Crystal record: KYV2O7 (P4/mmm)

The starting structure is that of RbLaTa2O7 (P4/mmm), with Ta replaced by V, La replaced by Y, and Rb replaced by K.

VASP relaxed the atoms and the lattice in PBE+U, with PBE PAW potentials (O, K_sv, V_pv, Y_sv), a 520 eV cutoff, Gaussian smearing of 0.05 eV, U = 3.25 eV on V d and 6×6×2 k-points along the computed cell's own vectors. r2SCAN was run once at that geometry, with no U, from the same starting spins. The spins are collinear and spin–orbit coupling is left out, so no moment has an orbital part. An atom's moment is the part within a sphere round it, so the atoms' moments needn't add up to the cell's.

Computing times, on virtual CPUs of a shared Intel Xeon server
Method | k-points | Work | Runs | Total CPU time
PBE+U (VASP) | 6×6×2 | 1 cell of 11 atoms, relaxed | 6 | 87 min
r2SCAN (VASP) | 6×6×2 | 1 cell of 11 atoms, fixed geometry | 1 | 12 min
A total includes any relaxation, mostly from another method's geometry, and further runs for band edges, spin states, other properties or references, whose cells and meshes can differ.

A machine-learned potential finds that the relaxed structure, once disturbed, distorts and gains about 49 meV per atom or more. The PBE+U formation energy is against the pure elements, each relaxed by the same method but with no U on V. It includes the fitted corrections of Wang et al. (2021) that the Materials Project uses: −0.687 eV for each O and −1.700 eV for each V. In a test on known compounds, such values lay typically 0.05 eV per atom from measured enthalpies, and over 0.18 in one case of ten. It doesn't show whether the crystal is stable against other compounds.

Property | Method and value
Net spin moment of the 11-atom cell | PBE+U gives 0.00 μB, r2SCAN gives 0.00 μB
Formation energy | PBE+U gives −2.704 eV/atom
Volume | PBE+U gives 13.15 Å³ per atom

In PBE+U the state given has no atom with a moment of 0.1 μB or more, and a gap at the computed k-points. Its spins started with sizes of 3 μB on V. The crystal was first relaxed from a start with parallel spins, and two other patterns of signs were then tried at that geometry. Both ended with much the same moments as the first. An order that wasn't tried may lie lower. The relaxation kept the symmetry of the atoms and their starting spins. Any distortions of under 0.02 Å were then averaged out.

The crystal is tetragonal (P4/mmm). Its 11-atom cell in POSCAR format:
KYV2O7
1.0
3.6975 0 0
0 3.6975 0
0 0 10.5831
O K V Y
7 1 2 1
Direct
0 0 0
0 0.5 0.1676
0.5 0 0.1676
0 0.5 0.8324
0.5 0 0.8324
0 0 0.3628
0 0 0.6372
0.5 0.5 0.5
0 0 0.2042
0 0 0.7958
0.5 0.5 0

Spin moments in μB, in the same order of atoms:
PBE+U: 0.00 0.00 0.00 0.00 0.00 0.00 0.00 0.00 0.00 0.00 0.00
r2SCAN: 0.00 0.00 0.00 0.00 0.00 0.00 0.00 0.00 0.00 0.00 0.00